Computed properties of Na3SeS2 (P4/mmm)

The starting structure is that of NaS (R-3m), with 1/3 of the S replaced by Se in one ordered arrangement.

We optimised the atoms and lattice with plane-wave PBE in VASP, keeping the symmetry. For comparison we relaxed it with the machine-learned potential MACE-MPA-0.

Computing times, on virtual CPUs of a shared server
Method | k-points | One run
PBE (VASP) | 13×13×13 | 4.8 min on 1 CPU
r2SCAN (VASP) | 13×13×13 | 7.6 min on 2 CPUs
MACE-MPA-0 | n/a | under 1 s on 1 CPU
One run is the wall time to compute the 6-atom cell from scratch, at fixed geometry with those k-points, plus any analysis of its bands, orbitals and charges, which differs between methods.

A machine-learned potential finds that this structure, once disturbed, distorts and gains at least 156 meV per atom. The density of states is a broadened average over interpolated bands, and can be 20% or more from the value at the Fermi level itself. The formation energy's elemental references include the S8 molecule.

Property | PBE | MACE-MPA-0
Formation energy (eV/atom) | −0.598 | −0.607
Volume per atom (Å³) | 20.04 | 20.18
Density of states at E_F (states/eV per atom) | 0.31 | n/a

It has no band gap in PBE, and the states at the Fermi level are mainly S p and Se p.

At 0 K, MACE-MPA-0 finds it unstable against strain.

data_Na3SeS2
_symmetry_space_group_name_H-M 'P4/mmm'
_symmetry_Int_Tables_number 123
_cell_length_a 3.147
_cell_length_b 3.147
_cell_length_c 12.139
_cell_angle_alpha 90
_cell_angle_beta 90
_cell_angle_gamma 90
loop_
_atom_site_label
_atom_site_fract_x
_atom_site_fract_y
_atom_site_fract_z
Na1 0 0 0
Na2 0 0 0.3142
S1 0.5 0.5 0.1618
Se1 0.5 0.5 0.5